Relaxed structures: ZrTaAu8

In ZrTaAu8, every Au atom was replaced by Pd, Ag or Pt. Each began in the structure of ZrTaAu8, and the atoms and the lattice relaxed within its symmetry.

ZrTaAu8 (Cmmm), relaxed in PBEsol (VASP):
{"group": "Cmmm", "cell": {"a": 4.226, "b": 19.484, "c": 4.225}, "sites": [["Au", "4i", 0, 0.201, 0], ["Au", "4i", 0, 0.4008, 0], ["Au", "4j", 0, 0.0994, 0.5], ["Au", "4j", 0, 0.2997, 0.5], ["Ta", "2c", 0, 0.5, 0.5], ["Zr", "2a", 0, 0, 0]]}

ZrTaAu8 (Cmmm), relaxed in LDA (our DFT code):
{"group": "Cmmm", "cell": {"a": 4.189, "b": 19.341, "c": 4.19}, "sites": [["Au", "4i", 0, 0.2011, 0], ["Au", "4i", 0, 0.4006, 0], ["Au", "4j", 0, 0.0996, 0.5], ["Au", "4j", 0, 0.2996, 0.5], ["Ta", "2c", 0, 0.5, 0.5], ["Zr", "2a", 0, 0, 0]]}

ZrTaPd8 (Cmmm), relaxed in PBEsol (VASP):
{"group": "Cmmm", "cell": {"a": 3.99, "b": 19.353, "c": 3.989}, "sites": [["Pd", "4i", 0, 0.2016, 0], ["Pd", "4i", 0, 0.3989, 0], ["Pd", "4j", 0, 0.101, 0.5], ["Pd", "4j", 0, 0.2987, 0.5], ["Ta", "2c", 0, 0.5, 0.5], ["Zr", "2a", 0, 0, 0]]}

ZrTaPd8 (Cmmm), relaxed in LDA (our DFT code):
{"group": "Cmmm", "cell": {"a": 3.95, "b": 19.209, "c": 3.949}, "sites": [["Pd", "4i", 0, 0.2017, 0], ["Pd", "4i", 0, 0.3987, 0], ["Pd", "4j", 0, 0.1013, 0.5], ["Pd", "4j", 0, 0.2986, 0.5], ["Ta", "2c", 0, 0.5, 0.5], ["Zr", "2a", 0, 0, 0]]}

ZrTaPd8 (Cmmm), relaxed in HSE06 (our DFT code):
{"group": "Cmmm", "cell": {"a": 4.049, "b": 19.267, "c": 4.059}, "sites": [["Pd", "4i", 0, 0.2009, 0], ["Pd", "4i", 0, 0.4006, 0], ["Pd", "4j", 0, 0.0994, 0.5], ["Pd", "4j", 0, 0.2994, 0.5], ["Ta", "2c", 0, 0.5, 0.5], ["Zr", "2a", 0, 0, 0]]}

ZrTaAg8 (Cmmm), relaxed in PBEsol (VASP):
{"group": "Cmmm", "cell": {"a": 4.039, "b": 20.905, "c": 4.056}, "sites": [["Ag", "4i", 0, 0.2016, 0], ["Ag", "4i", 0, 0.3967, 0], ["Ag", "4j", 0, 0.1034, 0.5], ["Ag", "4j", 0, 0.2987, 0.5], ["Ta", "2c", 0, 0.5, 0.5], ["Zr", "2a", 0, 0, 0]]}

ZrTaAg8 (Cmmm), relaxed in LDA (our DFT code):
{"group": "Cmmm", "cell": {"a": 3.99, "b": 20.697, "c": 4.004}, "sites": [["Ag", "4i", 0, 0.2018, 0], ["Ag", "4i", 0, 0.3963, 0], ["Ag", "4j", 0, 0.1038, 0.5], ["Ag", "4j", 0, 0.2986, 0.5], ["Ta", "2c", 0, 0.5, 0.5], ["Zr", "2a", 0, 0, 0]]}

ZrTaPt8 (Cmmm), relaxed in PBEsol (VASP):
{"group": "Cmmm", "cell": {"a": 3.955, "b": 20.021, "c": 3.954}, "sites": [["Pt", "4i", 0, 0.2018, 0], ["Pt", "4i", 0, 0.4005, 0], ["Pt", "4j", 0, 0.0993, 0.5], ["Pt", "4j", 0, 0.299, 0.5], ["Ta", "2c", 0, 0.5, 0.5], ["Zr", "2a", 0, 0, 0]]}

ZrTaPt8 (Cmmm), relaxed in LDA (our DFT code):
{"group": "Cmmm", "cell": {"a": 3.928, "b": 19.911, "c": 3.927}, "sites": [["Pt", "4i", 0, 0.2018, 0], ["Pt", "4i", 0, 0.4005, 0], ["Pt", "4j", 0, 0.0993, 0.5], ["Pt", "4j", 0, 0.299, 0.5], ["Ta", "2c", 0, 0.5, 0.5], ["Zr", "2a", 0, 0, 0]]}

ZrTaPt8 (Cmmm), relaxed in HSE06 (our DFT code):
{"group": "Cmmm", "cell": {"a": 3.962, "b": 20.151, "c": 3.967}, "sites": [["Pt", "4i", 0, 0.2014, 0], ["Pt", "4i", 0, 0.4015, 0], ["Pt", "4j", 0, 0.0982, 0.5], ["Pt", "4j", 0, 0.2994, 0.5], ["Ta", "2c", 0, 0.5, 0.5], ["Zr", "2a", 0, 0, 0]]}

ZrTaPt8 (Cmmm), held on the lattice of ZrTaAu8, relaxed in r2SCAN (our DFT code):
{"group": "Cmmm", "cell": {"a": 4.277, "b": 19.679, "c": 4.263}, "sites": [["Pt", "4i", 0, 0.2034, 0], ["Pt", "4i", 0, 0.403, 0], ["Pt", "4j", 0, 0.0969, 0.5], ["Pt", "4j", 0, 0.2978, 0.5], ["Ta", "2c", 0, 0.5, 0.5], ["Zr", "2a", 0, 0, 0]]}

ZrTaPt8 (Cmmm), held on the lattice of ZrTaAu8, relaxed in PBEsol (VASP):
{"group": "Cmmm", "cell": {"a": 4.226, "b": 19.484, "c": 4.225}, "sites": [["Pt", "4i", 0, 0.2031, 0], ["Pt", "4i", 0, 0.4011, 0], ["Pt", "4j", 0, 0.0988, 0.5], ["Pt", "4j", 0, 0.2977, 0.5], ["Ta", "2c", 0, 0.5, 0.5], ["Zr", "2a", 0, 0, 0]]}

ZrTaPt8 (Cmmm), held on the lattice of ZrTaAu8, relaxed in LDA (our DFT code):
{"group": "Cmmm", "cell": {"a": 4.189, "b": 19.34, "c": 4.19}, "sites": [["Pt", "4i", 0, 0.203, 0], ["Pt", "4i", 0, 0.4007, 0], ["Pt", "4j", 0, 0.0991, 0.5], ["Pt", "4j", 0, 0.2978, 0.5], ["Ta", "2c", 0, 0.5, 0.5], ["Zr", "2a", 0, 0, 0]]}

ZrTaPt8 (Cmmm), held on the lattice of ZrTaAu8, relaxed in HSE06 (our DFT code):
{"group": "Cmmm", "cell": {"a": 4.266, "b": 19.772, "c": 4.249}, "sites": [["Pt", "4i", 0, 0.2026, 0], ["Pt", "4i", 0, 0.4041, 0], ["Pt", "4j", 0, 0.0958, 0.5], ["Pt", "4j", 0, 0.2987, 0.5], ["Ta", "2c", 0, 0.5, 0.5], ["Zr", "2a", 0, 0, 0]]}
